Relaxed structures: Tl2PbBr4

A uniaxial stress strained Tl2PbBr4 along [100]. Positive strain is tensile. Indices refer to the conventional cell of the ordered crystal (C2/m). The atoms and the rest of the lattice relaxed, so that the only stress is the imposed one.

Tl2PbBr4 (C2/m), relaxed in mBEEF (VASP):
{"group": "C2/m", "cell": {"a": 14.887, "b": 4.439, "c": 9.43, "beta": 120.37}, "sites": [["Br", "4i", 0.0484, 0, 0.3504], ["Br", "4i", 0.1615, 0.5, 0.0781], ["Pb", "2a", 0, 0, 0], ["Tl", "4i", 0.1385, 0.5, 0.6854]]}

Tl2PbBr4 (C2/m), -1.2% uniaxial strain along [100], relaxed in HSE06 (VASP):
{"group": "C2/m", "cell": {"a": 14.794, "b": 4.409, "c": 9.427, "beta": 119.99}, "sites": [["Br", "4i", 0.0439, 0, 0.3472], ["Br", "4i", 0.1616, 0.5, 0.0748], ["Pb", "2a", 0, 0, 0], ["Tl", "4i", 0.1359, 0.5, 0.69]]}

Tl2PbBr4 (C2/m), -1.2% uniaxial strain along [100], relaxed in PBEsol (GPAW):
{"group": "C2/m", "cell": {"a": 14.144, "b": 4.307, "c": 9.198, "beta": 120.25}, "sites": [["Br", "4i", 0.0534, 0, 0.3561], ["Br", "4i", 0.1678, 0.5, 0.0735], ["Pb", "2a", 0, 0, 0], ["Tl", "4i", 0.1341, 0.5, 0.6846]]}

Tl2PbBr4 (C2/m), -1.2% uniaxial strain along [100], relaxed in r2SCAN (VASP):
{"group": "C2/m", "cell": {"a": 14.189, "b": 4.398, "c": 9.335, "beta": 119.53}, "sites": [["Br", "4i", 0.0543, 0, 0.3536], ["Br", "4i", 0.1664, 0.5, 0.0714], ["Pb", "2a", 0, 0, 0], ["Tl", "4i", 0.1372, 0.5, 0.682]]}

Tl2PbBr4 (C2/m), -1.2% uniaxial strain along [100], relaxed in mBEEF (VASP):
{"group": "C2/m", "cell": {"a": 14.696, "b": 4.452, "c": 9.433, "beta": 119.86}, "sites": [["Br", "4i", 0.0491, 0, 0.3497], ["Br", "4i", 0.1622, 0.5, 0.0768], ["Pb", "2a", 0, 0, 0], ["Tl", "4i", 0.1389, 0.5, 0.6841]]}

Tl2PbBr4 (C2/m), -2.4% uniaxial strain along [100], relaxed in HSE06 (VASP):
{"group": "C2/m", "cell": {"a": 14.615, "b": 4.421, "c": 9.425, "beta": 119.52}, "sites": [["Br", "4i", 0.0447, 0, 0.3468], ["Br", "4i", 0.1623, 0.5, 0.0735], ["Pb", "2a", 0, 0, 0], ["Tl", "4i", 0.1365, 0.5, 0.6887]]}

Tl2PbBr4 (C2/m), -2.4% uniaxial strain along [100], relaxed in PBEsol (GPAW):
{"group": "C2/m", "cell": {"a": 13.972, "b": 4.322, "c": 9.192, "beta": 119.84}, "sites": [["Br", "4i", 0.0543, 0, 0.356], ["Br", "4i", 0.1685, 0.5, 0.0726], ["Pb", "2a", 0, 0, 0], ["Tl", "4i", 0.1346, 0.5, 0.6833]]}

Tl2PbBr4 (C2/m), -2.4% uniaxial strain along [100], relaxed in r2SCAN (VASP):
{"group": "C2/m", "cell": {"a": 14.017, "b": 4.415, "c": 9.329, "beta": 119.14}, "sites": [["Br", "4i", 0.0554, 0, 0.3535], ["Br", "4i", 0.1671, 0.5, 0.0709], ["Pb", "2a", 0, 0, 0], ["Tl", "4i", 0.1379, 0.5, 0.6807]]}

Tl2PbBr4 (C2/m), -2.4% uniaxial strain along [100], relaxed in mBEEF (VASP):
{"group": "C2/m", "cell": {"a": 14.518, "b": 4.462, "c": 9.423, "beta": 119.39}, "sites": [["Br", "4i", 0.0506, 0, 0.35], ["Br", "4i", 0.1629, 0.5, 0.0754], ["Pb", "2a", 0, 0, 0], ["Tl", "4i", 0.14, 0.5, 0.6819]]}

Tl2PbBr4 (C2/m), -3.6% uniaxial strain along [100], relaxed in PBEsol (GPAW):
{"group": "C2/m", "cell": {"a": 13.8, "b": 4.34, "c": 9.184, "beta": 119.46}, "sites": [["Br", "4i", 0.0555, 0, 0.356], ["Br", "4i", 0.1692, 0.5, 0.072], ["Pb", "2a", 0, 0, 0], ["Tl", "4i", 0.1353, 0.5, 0.6819]]}

Tl2PbBr4 (C2/m), -3.6% uniaxial strain along [100], relaxed in r2SCAN (VASP):
{"group": "C2/m", "cell": {"a": 13.845, "b": 4.433, "c": 9.317, "beta": 118.8}, "sites": [["Br", "4i", 0.057, 0, 0.3539], ["Br", "4i", 0.1679, 0.5, 0.0706], ["Pb", "2a", 0, 0, 0], ["Tl", "4i", 0.1389, 0.5, 0.679]]}

Tl2PbBr4 (C2/m), -3.6% uniaxial strain along [100], relaxed in mBEEF (VASP):
{"group": "C2/m", "cell": {"a": 14.339, "b": 4.477, "c": 9.421, "beta": 118.94}, "sites": [["Br", "4i", 0.0516, 0, 0.3497], ["Br", "4i", 0.1635, 0.5, 0.0743], ["Pb", "2a", 0, 0, 0], ["Tl", "4i", 0.141, 0.5, 0.6802]]}

Tl2PbBr4 (C2/m), -3.6% uniaxial strain along [100], other dimensions held, relaxed in HSE06 (VASP):
{"group": "C2/m", "cell": {"a": 14.435, "b": 4.399, "c": 9.333, "beta": 119.59}, "sites": [["Br", "4i", 0.0503, 0, 0.3518], ["Br", "4i", 0.1639, 0.5, 0.0732], ["Pb", "2a", 0, 0, 0], ["Tl", "4i", 0.1377, 0.5, 0.684]]}

Tl2PbBr4 (C2/m), -3.6% uniaxial strain along [100], other dimensions held, relaxed in PBEsol (GPAW):
{"group": "C2/m", "cell": {"a": 13.8, "b": 4.293, "c": 9.119, "beta": 119.76}, "sites": [["Br", "4i", 0.0597, 0, 0.3596], ["Br", "4i", 0.1702, 0.5, 0.0728], ["Pb", "2a", 0, 0, 0], ["Tl", "4i", 0.1353, 0.5, 0.68]]}

Tl2PbBr4 (C2/m), -3.6% uniaxial strain along [100], other dimensions held, relaxed in r2SCAN (VASP):
{"group": "C2/m", "cell": {"a": 13.845, "b": 4.384, "c": 9.257, "beta": 119.03}, "sites": [["Br", "4i", 0.061, 0, 0.3574], ["Br", "4i", 0.1686, 0.5, 0.0707], ["Pb", "2a", 0, 0, 0], ["Tl", "4i", 0.1396, 0.5, 0.6764]]}

Tl2PbBr4 (C2/m), -3.6% uniaxial strain along [100], other dimensions held, relaxed in mBEEF (VASP):
{"group": "C2/m", "cell": {"a": 14.339, "b": 4.44, "c": 9.355, "beta": 119.32}, "sites": [["Br", "4i", 0.057, 0, 0.3547], ["Br", "4i", 0.164, 0.5, 0.0733], ["Pb", "2a", 0, 0, 0], ["Tl", "4i", 0.1429, 0.5, 0.6752]]}
